Relaxed structures: TaCo3

Films of TaCo3 were cut with (0001) or (10-10) faces. Each has the bulk's composition, and bare surfaces. The in-plane lattice was held at the bulk's, and all atoms relaxed.

The (0001) surface of TaCo3 (P63/mmc), 8.2 Å film, spin-polarized, relaxed in r2SCAN:
16
Lattice="5.1142 0 0 -2.5571 4.429 0 0 0 19.1506" pbc="T T F"
Co 1.262 0.728 6.463
Co 3.853 0.728 6.463
Co 2.557 2.972 6.463
Ta 0 2.953 6.567
Co 0 1.416 8.506
Co -1.331 3.721 8.506
Co 1.331 3.721 8.506
Ta 2.557 1.476 8.559
Co 1.226 0.708 10.645
Co 3.888 0.708 10.645
Ta 0 2.953 10.591
Co 2.557 3.013 10.645
Ta 2.557 1.476 12.584
Co 0 1.457 12.687
Co -1.295 3.701 12.687
Co 1.295 3.701 12.687

The (10-10) surface of TaCo3 (P63/mmc), 8.8 Å film, spin-polarized, relaxed in r2SCAN:
16
Lattice="5.1142 0 0 0 4.1157 0 0 0 20.3622" pbc="T T F"
Ta 0 3.087 6.617
Co 2.557 3.087 6.6
Co 1.374 1.029 7.202
Co 3.74 1.029 7.202
Co 1.322 3.087 8.675
Co 3.792 3.087 8.675
Ta 0 1.029 9.378
Co 2.557 1.029 9.377
Co 0 3.087 10.985
Ta 2.557 3.087 10.984
Co 1.235 1.029 11.687
Co 3.879 1.029 11.687
Co 1.183 3.087 13.16
Co 3.931 3.087 13.16
Ta 2.557 1.029 13.745
Co 0 1.029 13.762

The (10-10) surface of TaCo3 (P63/mmc), 8.8 Å film, spin-polarized, relaxed in PBEsol:
16
Lattice="5.1004 0 0 0 4.1008 0 0 0 20.3622" pbc="T T F"
Ta 0 3.076 6.646
Co 2.55 3.076 6.645
Co 1.361 1.025 7.22
Co 3.74 1.025 7.22
Co 1.323 3.076 8.695
Co 3.777 3.076 8.695
Ta 0 1.025 9.384
Co 2.55 1.025 9.373
Co 0 3.076 10.989
Ta 2.55 3.076 10.978
Co 1.227 1.025 11.667
Co 3.874 1.025 11.667
Co 1.189 3.076 13.142
Co 3.911 3.076 13.142
Co 0 1.025 13.718
Ta 2.55 1.025 13.716
